Crystal record: Dy3MnAlS7 (P63)

The starting structure is Materials Project mp-1191235.

Method
VASP relaxed the atoms and the lattice in PBE, with PBE PAW potentials (Al, S, Mn_pv, Dy_3), a 520 eV cutoff, Gaussian smearing of 0.05 eV and 3×3×4 k-points along the computed cell's own vectors. The spins are collinear and spin–orbit coupling is left out, so no moment has an orbital part. An atom's moment is the part within a sphere round it, so the atoms' moments needn't add up to the cell's. In a test, such moments on V to Ni lay typically 0.2 to 0.4 μB from measured ordered moments. In a test, a search of spin orders like the one below ended with antiparallel spins for three in four known antiferromagnets, and with parallel ones for seven in eight ferromagnets.

Computing times, on virtual CPUs of a shared server
Method | k-points | Work | Runs | Total CPU time
PBE (VASP) | 3×3×4 | 1 cell of 24 atoms, relaxed | 5 | 97 min
A total includes any relaxation, mostly from another method's geometry, and further runs for band edges, spin states, other properties or references, whose cells and meshes can differ.

The 4f electrons of Dy are frozen in the core, as in Dy³⁺, so no computed moment includes theirs. By Hund's rules the free ion has 10 μB, from spin and orbit together, and a crystal's field can lower that. The PBE formation energy is against the pure elements, each relaxed by the same method. It includes the fitted corrections of Wang et al. (2021) that the Materials Project uses: −0.503 eV for each S. In a test on known compounds, such values lay typically 0.05 eV per atom from measured enthalpies, and over 0.18 in one case of ten. It doesn't show whether the crystal is stable against other compounds.

Structure
The crystal is hexagonal, P63 (No. 173), with a = 9.500 Å, c = 6.158 Å. These and the sites are of the conventional cell, and the computed one has 24 atoms.

Element | Site | Position | Spin moment in PBE, without the 4f electrons of Dy (μB)
Al | 2b | 2/3, 1/3, 0.1514 | 0.00
S | 6c | 0.2209, 0.1241, 0.3253 | 0.00
S | 6c | 0.0870, 0.5658, 0.4994 | 0.00
S | 2b | 1/3, 2/3, 0.0143 | 0.00
Mn | 2a | 0, 0, 0.0711 | 1.10
Dy | 6c | 0.1578, 0.3751, 0.2251 | −0.02

Results
Property | Method and value
Net spin moment of the 24-atom cell, without the 4f electrons of Dy | PBE gives 2.00 μB
Formation energy | PBE gives −1.872 eV/atom
Volume | PBE gives 20.05 Å³ per atom

In PBE the state given has parallel spins, and no gap or one of under 0.1 eV. Its spins started with sizes of 5 μB on Mn. The crystal was first relaxed from a start with parallel spins, and one other pattern of signs was then tried at that geometry. The first state is the one given. The other had antiparallel spins that cancel, and lay 5 meV per atom of Mn above it. So small a difference leaves the true order open. The relaxation kept the symmetry of the atoms and their starting spins. Any distortions of under 0.02 Å were then averaged out.